Crystal record: Nb2MoAl (Fm-3m)

This crystal was derived from Ti2MoAl (Fm-3m) by replacing Ti by Nb.

The geometry is from PBEsol (GPAW, 550 eV cutoff) under symmetry constraints. Values from the machine-learned potential SevenNet-l3i5 and r2SCAN (VASP) follow a separate relaxation.

Computing times, on virtual CPUs of a shared Intel Xeon server
Method | k-points | One run
PBEsol (GPAW) | 10×10×10 | 52 s on 2 CPUs
r2SCAN (VASP) | 10×10×10 | not given
SevenNet-l3i5 | n/a | under 1 s on 1 CPU
One run is the wall time to compute the 4-atom cell from scratch, at fixed geometry with those k-points, plus any analysis of its bands, orbitals and charges, which differs between methods.

A machine-learned potential finds that this structure, once disturbed, distorts and gains at least 10 meV per atom. The Fermi velocity is from interpolated bands, which at times puts it 10 to 20% too low. The density of states is a broadened average over interpolated bands, and can be 20% or more from the value at the Fermi level itself.

The crystal is cubic (Fm-3m). Its primitive cell in fractional coordinates:
a, b, c = 4.528, 4.528, 4.528 Å; α, β, γ = 60°, 60°, 60°
Al 0.5 0.5 0.5
Nb 0.25 0.25 0.25
Nb 0.75 0.75 0.75
Mo 0 0 0

Property | PBEsol | SevenNet-l3i5 | r2SCAN
Formation energy (eV/atom) | −0.070 | −0.143 | n/a
Volume per atom (Å³) | 16.41 | 16.80 | 16.78
Density of states at E_F (states/eV per atom) | 1.08 | n/a | 1.04
Highest phonon at Γ (cm⁻¹) | 322 | 311 | n/a
Mean Fermi velocity (10⁵ m/s) | 3.1 | n/a | 3.1

It has no band gap in PBEsol, and the states at the Fermi level are mainly Nb d.

At 0 K, PBEsol finds it unstable against strain.